Relaxed structures: PdTa2S4Se2

The amount of Hf in PdTa2S4Se2 was varied, by putting it in place of one Ta atom (next to 3 S and 4 Se) in cells of 27 and 18 atoms. In each cell the atoms and the lattice relaxed.

Hf substituting for Ta (next to 3 S and 4 Se) in PdTa2S4Se2 (Cm), 16.7% Hf, relaxed in PBE+D3(BJ) (VASP):
27
Lattice="5.9294 -4.9319 0.005 5.9294 4.9319 0.005 -4.4847 0 9.1377" pbc="T T T"
Pd 0.083 0.021 0.025
Pd 6.012 1.623 0.03
S 7.984 -1.644 1.166
S 2.108 -0.004 1.226
S 8.038 1.648 1.231
S 5.038 -1.644 2.14
S -0.896 -0.004 2.143
S 5.034 1.648 2.148
Ta 0.906 -1.644 2.648
Ta 6.845 0.004 2.649
Ta 0.916 1.64 2.644
S 1.906 -3.285 4.229
S 1.906 -0.003 4.229
S 1.978 3.288 4.169
Se 5.216 -3.319 4.854
Se 5.216 0.031 4.854
Se 5.244 3.288 4.878
Hf 6.58 -1.644 6.456
Ta 0.618 -0.008 6.487
Ta 6.547 1.652 6.492
S 2.437 -4.86 6.99
S 2.4 -1.644 6.95
S 2.437 1.572 6.99
Se -0.709 -1.644 8.008
Se 5.27 0.036 8.076
Se -0.66 1.608 8.071
Pd 1.481 -1.644 9.13

Hf substituting for Ta (next to 3 S and 4 Se) in PdTa2S4Se2 (Cm), 25% Hf, relaxed in PBE+D3(BJ) (VASP):
18
Lattice="-5.9293 -1.6422 0.015 0.0012 -6.573 -0.0001 1.4134 1.6431 9.1738" pbc="T T T"
Pd -5.855 -4.939 0.033
Pd -5.873 -1.63 0.024
S -3.835 -4.927 1.242
S -3.853 -1.645 1.206
S -0.9 -3.286 2.135
S -0.901 -0.001 2.144
Ta -5.025 -6.573 2.665
Ta -5.028 -3.286 2.664
S -3.992 -1.642 4.209
S -4.039 -4.929 4.259
Se -0.719 -4.899 4.857
Se -0.721 -1.676 4.862
Ta 0.609 -3.287 6.513
Hf 0.622 0 6.479
S -3.521 -6.525 7.027
S -3.518 -3.331 7.025
Se -0.721 -4.897 8.091
Se -0.706 -1.675 8.103
